Relaxed structures: PbF4

Sheets with different numbers of (001) layers were taken from layered PbF4, stacked as in the bulk. Each sheet stands free in vacuum, and its atoms and in-plane lattice relaxed.

PbF4 (I4/mmm), relaxed in r2SCAN+D3(BJ) (doubtful):
{"group": "I4/mmm", "cell": {"a": 4.285, "c": 7.84}, "sites": [["F", "4c", 0, 0.5, 0], ["F", "4e", 0, 0, 0.2514], ["Pb", "2a", 0, 0, 0]]}

A sheet of PbF4 (I4/mmm), 1 layer, unstable to distortion according to a learned potential, relaxed in PBE+D3(BJ):
5
Lattice="4.3752 0 0 0 4.3752 0 0 0 16.9815" pbc="T T F"
F 0 0 6.511
Pb 0 0 8.491
F 2.188 0 8.491
F 0 2.188 8.491
F 0 0 10.47

A sheet of PbF4 (I4/mmm), 2 layers, relaxed in PBE+D3(BJ):
10
Lattice="4.3637 0 0 0 4.3637 0 0 0 21.0953" pbc="T T F"
F 0 0 6.513
Pb 0 0 8.494
F 2.182 0 8.463
F 0 2.182 8.463
F 0 0 10.485
F 2.182 2.182 10.611
F 2.182 0 12.633
F 0 2.182 12.633
Pb 2.182 2.182 12.601
F 2.182 2.182 14.582

A sheet of PbF4 (I4/mmm), 3 layers, relaxed in PBE+D3(BJ):
15
Lattice="4.3606 0 0 0 4.3606 0 0 0 25.2091" pbc="T T F"
F 0 0 6.52
Pb 0 0 8.5
F 2.18 0 8.47
F 0 2.18 8.47
F 0 0 10.49
F 2.18 2.18 10.613
F 2.18 0 12.605
F 0 2.18 12.605
Pb 2.18 2.18 12.605
F 2.18 2.18 14.596
F 0 0 14.719
Pb 0 0 16.709
F 2.18 0 16.739
F 0 2.18 16.739
F 0 0 18.689
